Relaxed structures: PdSeS

One point defect at a time was put into PdSeS: Se-on-S antisite; Pd vacancy (next to 4 S). The perfect cell has 24 atoms. Its lattice was held, and the atoms relaxed.

PdSeS (P21/c), relaxed in PBEsol (VASP):
{"group": "P2_1/c", "cell": {"a": 7.299, "b": 5.615, "c": 5.73, "beta": 91.63}, "sites": [["Pd", "2a", 0, 0, 0], ["Pd", "2d", 0.5, 0, 0.5], ["S", "4e", 0.4236, 0.6071, 0.3865], ["Se", "4e", 0.1085, 0.1071, 0.388]]}

A neutral Se-on-S antisite in PdSeS (P21/c), 24-atom cell, relaxed in PBEsol (VASP):
24
Lattice="0.0745 5.6151 5.729 0.0745 -5.6151 5.729 7.2233 0 -5.616" pbc="T T T"
Se 6.48 0.623 -3.403
Pd 3.647 0.002 -2.809
S 4.216 -0.624 -0.585
Se 6.511 2.219 -0.553
Se 6.474 -3.405 -0.532
Pd 3.688 2.804 0.047
Pd 7.291 -5.606 0.112
Pd 3.65 -2.815 0.104
Pd 7.277 0.006 0.111
S 3.128 0.594 0.695
S 4.284 3.441 2.238
S 4.281 -2.237 2.301
Se 6.501 0.602 2.319
Pd 3.677 -0.054 2.912
Pd 0.103 2.815 2.864
Pd 7.276 2.816 2.976
Se 0.821 -0.619 3.524
S 3.159 -3.425 3.574
Se 2.977 2.208 3.561
S 4.277 -0.6 5.134
Se 0.88 -2.196 6.36
S 3.178 0.591 6.44
Se 0.86 3.422 6.399
Se 0.908 -0.561 9.242

A neutral Pd vacancy (next to 4 S) in PdSeS (P21/c), 24-atom cell, relaxed in PBEsol (VASP):
23
Lattice="0.0745 5.6151 5.729 0.0745 -5.6151 5.729 7.2233 0 -5.616" pbc="T T T"
Se 6.475 0.602 -3.387
Pd 3.612 0 -2.808
Se 6.466 2.189 -0.55
Se 6.511 -3.38 -0.509
S 4.009 -0.553 -0.527
Pd 0 0 0
Pd 3.649 -2.808 0.057
S 2.845 0.527 0.75
S 4.141 -2.245 2.29
Se 6.517 0.597 2.309
S 4.375 3.442 2.369
Pd 0.037 -2.808 2.865
Pd 3.686 0 2.921
Pd 0.037 2.808 2.865
S 2.998 -3.442 3.473
Se 0.855 -0.597 3.533
S 3.232 2.245 3.552
S 4.527 -0.527 5.092
Pd 0.075 0 5.729
Se 0.906 -2.189 6.392
S 3.363 0.553 6.369
Se 0.861 3.38 6.351
Se 0.898 -0.602 9.229
